Relaxed structures: NiO

A uniaxial stress strained NiO along [1-100]. Positive strain is tensile. The atoms and the rest of the lattice relaxed, so that the only stress is the imposed one.

NiO (R-3m), spin-polarized, relaxed in mBEEF (VASP):
{"group": "R-3m", "cell": {"a": 2.956, "c": 7.209}, "sites": [["Ni", "3b", 0, 0, 0.5], ["O", "3a", 0, 0, 0]]}

NiO (R-3m), spin-polarized, relaxed in r2SCANh (our DFT code):
{"group": "R-3m", "cell": {"a": 2.945, "c": 7.197}, "sites": [["Ni", "3a", 0, 0, 0], ["O", "3b", 0, 0, 0.5]]}

NiO (R-3m), spin-polarized, relaxed in LDA (CP2K):
{"group": "R-3m", "cell": {"a": 2.889, "c": 6.968}, "sites": [["Ni", "3a", 0, 0, 0], ["O", "3b", 0, 0, 0.5]]}

NiO (R-3m), -1% uniaxial strain along [1-100], spin-polarized, relaxed in PBEsol (our DFT code):
{"group": "C2/m", "cell": {"a": 5.012, "b": 2.932, "c": 2.896, "beta": 124.97}, "sites": [["Ni", "2d", 0, 0.5, 0.5], ["O", "2a", 0, 0, 0]]}

NiO (R-3m), -1% uniaxial strain along [1-100], spin-polarized, relaxed in r2SCAN (our DFT code):
{"group": "C2/m", "cell": {"a": 5.055, "b": 2.956, "c": 2.933, "beta": 124.89}, "sites": [["Ni", "2d", 0, 0.5, 0.5], ["O", "2a", 0, 0, 0]]}

NiO (R-3m), -1% uniaxial strain along [1-100], spin-polarized, relaxed in mBEEF (VASP):
{"group": "C2/m", "cell": {"a": 5.068, "b": 2.963, "c": 2.941, "beta": 124.88}, "sites": [["Ni", "2d", 0, 0.5, 0.5], ["O", "2a", 0, 0, 0]]}

NiO (R-3m), -1% uniaxial strain along [1-100], spin-polarized, relaxed in r2SCANh (our DFT code):
{"group": "C2/m", "cell": {"a": 5.05, "b": 2.953, "c": 2.934, "beta": 124.86}, "sites": [["Ni", "2d", 0, 0.5, 0.5], ["O", "2a", 0, 0, 0]]}

NiO (R-3m), -1% uniaxial strain along [1-100], spin-polarized, relaxed in HSE06 (our DFT code):
{"group": "C2/m", "cell": {"a": 5.065, "b": 2.962, "c": 2.944, "beta": 124.86}, "sites": [["Ni", "2d", 0, 0.5, 0.5], ["O", "2a", 0, 0, 0]]}

NiO (R-3m), -2% uniaxial strain along [1-100], spin-polarized, relaxed in PBEsol (our DFT code):
{"group": "C2/m", "cell": {"a": 4.962, "b": 2.941, "c": 2.889, "beta": 124.38}, "sites": [["Ni", "2d", 0, 0.5, 0.5], ["O", "2a", 0, 0, 0]]}

NiO (R-3m), -2% uniaxial strain along [1-100], spin-polarized, relaxed in r2SCAN (our DFT code):
{"group": "C2/m", "cell": {"a": 5.004, "b": 2.964, "c": 2.925, "beta": 124.38}, "sites": [["Ni", "2d", 0, 0.5, 0.5], ["O", "2a", 0, 0, 0]]}

NiO (R-3m), -2% uniaxial strain along [1-100], spin-polarized, relaxed in mBEEF (VASP):
{"group": "C2/m", "cell": {"a": 5.017, "b": 2.972, "c": 2.934, "beta": 124.4}, "sites": [["Ni", "2d", 0, 0.5, 0.5], ["O", "2a", 0, 0, 0]]}

NiO (R-3m), -3% uniaxial strain along [1-100], spin-polarized, relaxed in PBEsol (our DFT code):
{"group": "C2/m", "cell": {"a": 4.911, "b": 2.95, "c": 2.881, "beta": 123.78}, "sites": [["Ni", "2d", 0, 0.5, 0.5], ["O", "2a", 0, 0, 0]]}

NiO (R-3m), -3% uniaxial strain along [1-100], spin-polarized, relaxed in PBEsol+U (VASP):
{"group": "C2/m", "cell": {"a": 4.878, "b": 2.927, "c": 2.879, "beta": 123.91}, "sites": [["Ni", "2d", 0, 0.5, 0.5], ["O", "2a", 0, 0, 0]]}

NiO (R-3m), -3% uniaxial strain along [1-100], spin-polarized, relaxed in r2SCAN (our DFT code):
{"group": "C2/m", "cell": {"a": 4.953, "b": 2.973, "c": 2.918, "beta": 123.85}, "sites": [["Ni", "2d", 0, 0.5, 0.5], ["O", "2a", 0, 0, 0]]}

NiO (R-3m), -3% uniaxial strain along [1-100], spin-polarized, relaxed in mBEEF (VASP):
{"group": "C2/m", "cell": {"a": 4.966, "b": 2.981, "c": 2.927, "beta": 123.9}, "sites": [["Ni", "2d", 0, 0.5, 0.5], ["O", "2a", 0, 0, 0]]}

NiO (R-3m), -3% uniaxial strain along [1-100], spin-polarized, relaxed in r2SCANh (our DFT code):
{"group": "C2/m", "cell": {"a": 4.948, "b": 2.97, "c": 2.919, "beta": 123.86}, "sites": [["Ni", "2d", 0, 0.5, 0.5], ["O", "2a", 0, 0, 0]]}

NiO (R-3m), -3% uniaxial strain along [1-100], spin-polarized, relaxed in HSE06 (our DFT code):
{"group": "C2/m", "cell": {"a": 4.962, "b": 2.979, "c": 2.93, "beta": 123.89}, "sites": [["Ni", "2d", 0, 0.5, 0.5], ["O", "2a", 0, 0, 0]]}

NiO (R-3m), -3% uniaxial strain along [1-100], spin-polarized, relaxed in LDA (CP2K):
{"group": "C2/m", "cell": {"a": 4.854, "b": 2.916, "c": 2.836, "beta": 123.81}, "sites": [["Ni", "2d", 0, 0.5, 0.5], ["O", "2a", 0, 0, 0]]}

NiO (R-3m), -3% uniaxial strain along [1-100], other dimensions held, spin-polarized, relaxed in PBEsol (our DFT code):
{"group": "C2/m", "cell": {"a": 4.911, "b": 2.923, "c": 2.874, "beta": 124.72}, "sites": [["Ni", "2d", 0, 0.5, 0.5], ["O", "2a", 0, 0, 0]]}

NiO (R-3m), -3% uniaxial strain along [1-100], other dimensions held, spin-polarized, relaxed in r2SCAN (our DFT code):
{"group": "C2/m", "cell": {"a": 4.953, "b": 2.948, "c": 2.91, "beta": 124.57}, "sites": [["Ni", "2d", 0, 0.5, 0.5], ["O", "2a", 0, 0, 0]]}

NiO (R-3m), -3% uniaxial strain along [1-100], other dimensions held, spin-polarized, relaxed in mBEEF (VASP):
{"group": "C2/m", "cell": {"a": 4.966, "b": 2.956, "c": 2.917, "beta": 124.57}, "sites": [["Ni", "2d", 0, 0.5, 0.5], ["O", "2a", 0, 0, 0]]}

NiO (R-3m), -3% uniaxial strain along [1-100], other dimensions held, spin-polarized, relaxed in r2SCANh (our DFT code):
{"group": "C2/m", "cell": {"a": 4.948, "b": 2.945, "c": 2.911, "beta": 124.51}, "sites": [["Ni", "2d", 0, 0.5, 0.5], ["O", "2a", 0, 0, 0]]}

NiO (R-3m), -3% uniaxial strain along [1-100], other dimensions held, spin-polarized, relaxed in HSE06 (our DFT code):
{"group": "C2/m", "cell": {"a": 4.962, "b": 2.954, "c": 2.921, "beta": 124.49}, "sites": [["Ni", "2d", 0, 0.5, 0.5], ["O", "2a", 0, 0, 0]]}
